Relaxed structures: RuPdSb

In RuPdSb, a fraction x of the Sb atoms was replaced by As. Every composition used one cell of 12 atoms with 4 of these sites, and the atoms and the lattice relaxed.

RuPdSb (F-43m), relaxed in optB86b-vdW (VASP):
{"group": "F-43m", "cell": {"a": 6.065}, "sites": [["Pd", "4b", 0, 0, 0.5], ["Ru", "4a", 0, 0, 0], ["Sb", "4c", 0.25, 0.25, 0.25]]}

RuPdSb (F-43m), relaxed in r2SCAN+SOC (our DFT code):
{"group": "F-43m", "cell": {"a": 6.055}, "sites": [["Pd", "4b", 0, 0, 0.5], ["Ru", "4a", 0, 0, 0], ["Sb", "4c", 0.25, 0.25, 0.25]]}

RuPdSb (F-43m), relaxed in MS-B86bl (VASP):
{"group": "F-43m", "cell": {"a": 6.038}, "sites": [["Pd", "4b", 0, 0, 0.5], ["Ru", "4a", 0, 0, 0], ["Sb", "4c", 0.25, 0.25, 0.25]]}

RuPdSb (F-43m), relaxed in optB88-vdW (SIESTA):
{"group": "F-43m", "cell": {"a": 6.158}, "sites": [["Pd", "4b", 0, 0, 0.5], ["Ru", "4a", 0, 0, 0], ["Sb", "4c", 0.25, 0.25, 0.25]]}

Ru4Pd4Sb3As (P-43m), relaxed in PBEsol (our DFT code):
{"group": "P-43m", "cell": {"a": 5.947}, "sites": [["As", "1b", 0.5, 0.5, 0.5], ["Pd", "4e", 0.2537, 0.2537, 0.7463], ["Ru", "4e", 0.2622, 0.2622, 0.2622], ["Sb", "3d", 0, 0, 0.5]]}

Ru4Pd4Sb3As (P-43m), relaxed in optB86b-vdW (VASP):
{"group": "P-43m", "cell": {"a": 5.993}, "sites": [["As", "1b", 0.5, 0.5, 0.5], ["Pd", "4e", 0.2535, 0.2535, 0.7465], ["Ru", "4e", 0.2619, 0.2619, 0.2619], ["Sb", "3d", 0, 0, 0.5]]}

Ru4Pd4Sb3As (P-43m), relaxed in r2SCAN+SOC (our DFT code):
{"group": "P-43m", "cell": {"a": 5.982}, "sites": [["As", "1b", 0.5, 0.5, 0.5], ["Pd", "4e", 0.2533, 0.2533, 0.7467], ["Ru", "4e", 0.2623, 0.2623, 0.2623], ["Sb", "3d", 0, 0, 0.5]]}

Ru4Pd4Sb3As (P-43m), relaxed in MS-B86bl (VASP):
{"group": "P-43m", "cell": {"a": 5.965}, "sites": [["As", "1b", 0.5, 0.5, 0.5], ["Pd", "4e", 0.2537, 0.2537, 0.7463], ["Ru", "4e", 0.2623, 0.2623, 0.2623], ["Sb", "3d", 0, 0, 0.5]]}

Ru2Pd2SbAs (P-4m2), relaxed in r2SCAN (our DFT code):
{"group": "P-4m2", "cell": {"a": 4.15, "c": 5.981}, "sites": [["As", "1c", 0.5, 0.5, 0.5], ["Pd", "2g", 0, 0.5, 0.7426], ["Ru", "2g", 0, 0.5, 0.2736], ["Sb", "1a", 0, 0, 0]]}

Ru2Pd2SbAs (P-4m2), relaxed in PBEsol (our DFT code):
{"group": "P-4m2", "cell": {"a": 4.123, "c": 5.955}, "sites": [["As", "1c", 0.5, 0.5, 0.5], ["Pd", "2g", 0, 0.5, 0.742], ["Ru", "2g", 0, 0.5, 0.2737], ["Sb", "1a", 0, 0, 0]]}

Ru2Pd2SbAs (P-4m2), relaxed in optB86b-vdW (VASP):
{"group": "P-4m2", "cell": {"a": 4.158, "c": 5.998}, "sites": [["As", "1c", 0.5, 0.5, 0.5], ["Pd", "2g", 0, 0.5, 0.7425], ["Ru", "2g", 0, 0.5, 0.2733], ["Sb", "1a", 0, 0, 0]]}

Ru2Pd2SbAs (P-4m2), relaxed in r2SCAN+SOC (our DFT code):
{"group": "P-4m2", "cell": {"a": 4.15, "c": 5.982}, "sites": [["As", "1c", 0.5, 0.5, 0.5], ["Pd", "2g", 0, 0.5, 0.7425], ["Ru", "2g", 0, 0.5, 0.2735], ["Sb", "1a", 0, 0, 0]]}

Ru2Pd2SbAs (P-4m2), relaxed in MS-B86bl (VASP):
{"group": "P-4m2", "cell": {"a": 4.136, "c": 5.968}, "sites": [["As", "1c", 0.5, 0.5, 0.5], ["Pd", "2g", 0, 0.5, 0.7417], ["Ru", "2g", 0, 0.5, 0.2731], ["Sb", "1a", 0, 0, 0]]}

Ru2Pd2SbAs (P-4m2), relaxed in HSE06 (our DFT code):
{"group": "P-4m2", "cell": {"a": 4.125, "c": 5.941}, "sites": [["As", "1c", 0.5, 0.5, 0.5], ["Pd", "2g", 0, 0.5, 0.7427], ["Ru", "2g", 0, 0.5, 0.2734], ["Sb", "1a", 0, 0, 0]]}

Ru2Pd2SbAs (P-4m2), relaxed in optB88-vdW (SIESTA):
{"group": "P-4m2", "cell": {"a": 4.21, "c": 6.101}, "sites": [["As", "1c", 0.5, 0.5, 0.5], ["Pd", "2g", 0, 0.5, 0.7412], ["Ru", "2g", 0, 0.5, 0.2749], ["Sb", "1a", 0, 0, 0]]}

Ru4Pd4SbAs3 (P-43m), relaxed in PBEsol (our DFT code):
{"group": "P-43m", "cell": {"a": 5.795}, "sites": [["As", "3d", 0, 0, 0.5], ["Pd", "4e", 0.2461, 0.2461, 0.7539], ["Ru", "4e", 0.2399, 0.2399, 0.2399], ["Sb", "1b", 0.5, 0.5, 0.5]]}

Ru4Pd4SbAs3 (P-43m), relaxed in optB86b-vdW (VASP):
{"group": "P-43m", "cell": {"a": 5.843}, "sites": [["As", "3d", 0, 0, 0.5], ["Pd", "4e", 0.2463, 0.2463, 0.7537], ["Ru", "4e", 0.2401, 0.2401, 0.2401], ["Sb", "1b", 0.5, 0.5, 0.5]]}

Ru4Pd4SbAs3 (P-43m), relaxed in r2SCAN+SOC (our DFT code):
{"group": "P-43m", "cell": {"a": 5.828}, "sites": [["As", "3d", 0, 0, 0.5], ["Pd", "4e", 0.2463, 0.2463, 0.7537], ["Ru", "4e", 0.24, 0.24, 0.24], ["Sb", "1b", 0.5, 0.5, 0.5]]}

Ru4Pd4SbAs3 (P-43m), relaxed in MS-B86bl (VASP):
{"group": "P-43m", "cell": {"a": 5.811}, "sites": [["As", "3d", 0, 0, 0.5], ["Pd", "4e", 0.246, 0.246, 0.754], ["Ru", "4e", 0.2403, 0.2403, 0.2403], ["Sb", "1b", 0.5, 0.5, 0.5]]}

RuPdAs (F-43m), relaxed in optB86b-vdW (VASP):
{"group": "F-43m", "cell": {"a": 5.764}, "sites": [["As", "4c", 0.25, 0.25, 0.25], ["Pd", "4b", 0, 0, 0.5], ["Ru", "4a", 0, 0, 0]]}

RuPdAs (F-43m), relaxed in r2SCAN+SOC (our DFT code):
{"group": "F-43m", "cell": {"a": 5.747}, "sites": [["As", "4c", 0.25, 0.25, 0.25], ["Pd", "4b", 0, 0, 0.5], ["Ru", "4a", 0, 0, 0]]}

RuPdAs (F-43m), relaxed in MS-B86bl (VASP):
{"group": "F-43m", "cell": {"a": 5.73}, "sites": [["As", "4c", 0.25, 0.25, 0.25], ["Pd", "4b", 0, 0, 0.5], ["Ru", "4a", 0, 0, 0]]}
